Hexagonal MgTi4InN2 from first principles

The starting structure is a calculated one from the Open Quantum Materials Database.

Method
Structure relaxed by r2SCAN in our DFT code. Also run on that structure: the hybrid HSE06 (our DFT code). Relaxed separately: PBEsol (our DFT code) and the machine-learned potential SevenNet-0.

Computing times, on virtual CPUs of a shared AMD EPYC server
Method | k-points | One run
r2SCAN (our DFT code) | 15×15×3 | 79 s on 1 CPU
r2SCAN (VASP) | 15×15×3 | not given
PBEsol (our DFT code) | 15×15×3 | 47 s on 1 CPU
r2SCAN+D3(BJ)-ATM (our DFT code) | 15×15×3 | 48 s on 1 CPU
HSE06 (our DFT code) | 14×14×3 | 57 s on 8 CPUs
HISS (our DFT code) | 14×14×3 | 74 s on 8 CPUs
SevenNet-0 | n/a | under 1 s on 1 CPU
PBEsol+DMFT (w2dynamics) | 12×12×2 | not given
One run is the wall time to compute the 8-atom cell from scratch, at fixed geometry with those k-points, plus any analysis of its bands, orbitals and charges, which differs between methods. DMFT's k-points and times are for primitive cells, which can have fewer atoms, and one run covers its bands and all the iterations of its loop.

HSE06 tends to make a metal's bands too wide and its moments too large, so a GGA is often nearer to measurement. The density of states is a broadened average over interpolated bands, and can be 20% or more from the value at the Fermi level itself.

Structure
data_MgTi4InN2
_symmetry_space_group_name_H-M 'P-6m2'
_symmetry_Int_Tables_number 187
_cell_length_a 3.072
_cell_length_b 3.072
_cell_length_c 14.19
_cell_angle_alpha 90
_cell_angle_beta 90
_cell_angle_gamma 120
loop_
_atom_site_label
_atom_site_fract_x
_atom_site_fract_y
_atom_site_fract_z
N1 0.3333 0.6667 0.2537
Mg1 0.6667 0.3333 0
Ti1 0.6667 0.3333 0.3313
Ti2 0 0 0.1773
In1 0 0 0.5

Properties
Property | r2SCAN | HSE06 | PBEsol | SevenNet-0
Formation energy (eV/atom) | −1.125 | n/a | −1.126 | −1.061
Volume per atom (Å³) | 14.49 | n/a | 14.23 | 14.73
Bulk modulus (GPa) | n/a | n/a | 127 | 103
Density of states at E_F (states/eV per atom) | 0.56 | 0.41 | 0.56 | n/a
Shear modulus (GPa) | n/a | n/a | 85 | 46
Debye temperature from elasticity (K) | n/a | n/a | 549 | 408
Highest phonon at Γ (cm⁻¹) | n/a | n/a | 607 | 480

It has no band gap in r2SCAN, and the states at the Fermi level are mainly Ti d. It has none in HSE06 or HISS either. Dynamical mean-field theory (PBEsol+DMFT in w2dynamics; U = 4.6 eV and J = 0.57 eV on Ti d; a static U of 6 eV on N p) describes the paramagnet at 600 K. Such results depend on U and J, and some true Mott insulators stay metals. The paramagnet is a Fermi liquid. It has a mass enhancement of 1.2 and no large unscreened d moment.

Stability
At 0 K, PBEsol finds no imaginary vibration at the zone centre.